Crystal record: Li2TlMnBr6 (P-1)

The starting structure is a calculated one from the Alexandria database (agm004955646).

r2SCAN: meta-GGA DFT (our DFT code), gave the structure
HSE06: hybrid DFT (our DFT code), at the r2SCAN geometry
PBEsol: plane-wave DFT (our DFT code), relaxed for itself

Computing times, on virtual CPUs of a shared AMD EPYC server
Method | k-points | One run
r2SCAN (our DFT code) | 5×5×4 | 1.8 min on 4 CPUs
r2SCAN (VASP) | 5×5×4 | not given
PBEsol (our DFT code) | 5×5×4 | 1.7 min on 1 CPU
r2SCAN (our DFT code, second run) | 5×5×4 | 49 s on 2 CPUs
HSE06 (our DFT code) | 3×3×2 | 53 s on 2 CPUs
HSEsol (our DFT code) | 3×3×2 | 52 s on 2 CPUs
PBEsol+DMFT (w2dynamics) | 6×6×4 | not given
One run is the wall time to compute the 10-atom cell from scratch, at fixed geometry with those k-points, plus any analysis of its bands, orbitals and charges, which differs between methods. DMFT's k-points and times are for primitive cells, which can have fewer atoms, and one run covers its bands and all the iterations of its loop.

Spin-orbit coupling is left out of the properties listed below, though the crystal holds Tl. The formation energy's elemental references include the Br2 molecule and antiferromagnetic fcc Mn. Bulk Li2TlMnBr6 was computed with parallel spins. At its relaxed geometry under PBEsol, the lower of two antiparallel starts ends within 15 meV per magnetic atom, so the true order is left open.

Property | Method and value
Band gap (eV) | r2SCAN gives 0.09, HSE06 gives 0.69, PBEsol gives 0.00
Formation energy (eV/atom) | r2SCAN gives −1.374, PBEsol gives −1.154
Spin moment per atom (μB) | r2SCAN gives 0.40, HSE06 gives 0.40, PBEsol gives 0.40
Volume per atom (Å³) | r2SCAN gives 29.95, PBEsol gives 28.29
Bulk modulus (GPa) | PBEsol gives 15

The r2SCAN gap is so narrow that the bands may be crossed or inverted. Dynamical mean-field theory (PBEsol+DMFT in w2dynamics; U = 6.8 eV and J = 0.76 eV on Mn d; a static U of 3 eV on Br p) describes the paramagnet at 600 K. Such results depend on U and J, and a gap is typically 0.6 eV off. The paramagnet is an insulator, whose states are 33% Mn d just below the gap and 37% just above. It has a gap of about 0.5 eV and unscreened d moments of up to 4.2 μB.

At 0 K, PBEsol finds no imaginary vibration at the zone centre.

The crystal is triclinic (P-1). Its primitive cell in extended XYZ format, in Å:
10
Lattice="6.5832 0.0497 -0.0358 2.9586 5.9381 -0.0701 3.2158 -1.4641 7.6873" pbc="T T T"
Li 6.407 4.247 3.683
Li 6.35 0.277 3.898
Mn 3.087 2.237 3.809
Br 4.083 3.983 2.358
Br 8.674 0.541 5.223
Br 5.103 2.307 5.254
Br 7.654 2.217 2.327
Br 4.276 0.271 2.273
Br 8.482 4.253 5.309
Tl 0 0 0